Relaxed structures: GaAsP2

A uniaxial stress strained a sheet of GaAsP2 along a shortest lattice vector. Positive strain is tensile. The atoms and the rest of the lattice relaxed, so that the only stress is the imposed one.

A sheet of GaAsP2, relaxed in PBE (VASP):
12
Lattice="-1.8469 -10.659 0 3.6938 0 0 0 0 18.0152" pbc="T T F"
P 0 -8.274 6.459
P 1.847 -5.112 7.078
P 0 -0.748 7.134
As 1.847 -7.355 7.725
As 0 -10.116 8.02
As 0 -4.497 8.544
Ga 0 -1.947 9.25
Ga 1.847 -7.21 10.4
P 0 -5.762 10.501
P 1.847 -1.923 10.659
Ga 0 -10.245 10.876
P 1.847 -9.113 11.699

A sheet of GaAsP2, -0.75% uniaxial strain along a shortest lattice vector, relaxed in PBE (VASP):
12
Lattice="-1.8332 -10.6771 0 3.6665 0 0 0 0 18.0152" pbc="T T F"
P 0 -8.291 6.453
P 1.833 -5.126 7.078
P 0 -0.757 7.123
As 1.833 -7.371 7.728
As 0 -10.138 8.012
As 0 -4.505 8.548
Ga 0 -1.95 9.243
Ga 1.833 -7.22 10.407
P 0 -5.759 10.512
P 1.833 -1.922 10.662
Ga 0 -10.262 10.875
P 1.833 -9.123 11.706

A sheet of GaAsP2, +0.75% uniaxial strain along a shortest lattice vector, relaxed in PBE (VASP):
12
Lattice="-1.8609 -10.6402 0 3.7219 0 0 0 0 18.0152" pbc="T T F"
P 0 -8.255 6.465
P 1.861 -5.098 7.078
P 0 -0.738 7.144
As 1.861 -7.34 7.723
As 0 -10.093 8.027
As 0 -4.489 8.54
Ga 0 -1.943 9.256
Ga 1.861 -7.201 10.394
P 0 -5.764 10.49
P 1.861 -1.925 10.656
Ga 0 -10.228 10.878
P 1.861 -9.104 11.694

A sheet of GaAsP2, +1.5% uniaxial strain along a shortest lattice vector, relaxed in PBE (VASP):
12
Lattice="-1.8748 -10.623 0 3.7496 0 0 0 0 18.0152" pbc="T T F"
P 0 -8.238 6.472
P 1.875 -5.085 7.078
P 0 -0.727 7.154
As 1.875 -7.325 7.721
As 0 -10.071 8.034
As 0 -4.482 8.536
Ga 0 -1.938 9.263
Ga 1.875 -7.192 10.388
P 0 -5.766 10.478
P 1.875 -1.927 10.652
Ga 0 -10.213 10.88
P 1.875 -9.096 11.689

A sheet of GaAsP2, +1.5% uniaxial strain along a shortest lattice vector, other dimensions held, relaxed in PBE (VASP):
12
Lattice="-1.8748 -10.6605 0 3.7496 0 0 0 0 18.0152" pbc="T T F"
P 0 -8.265 6.478
P 1.875 -5.109 7.085
P 0 -0.726 7.151
As 1.875 -7.351 7.728
As 0 -10.108 8.033
As 0 -4.502 8.542
Ga 0 -1.944 9.258
Ga 1.875 -7.217 10.391
P 0 -5.79 10.484
P 1.875 -1.925 10.648
Ga 0 -10.246 10.868
P 1.875 -9.13 11.68
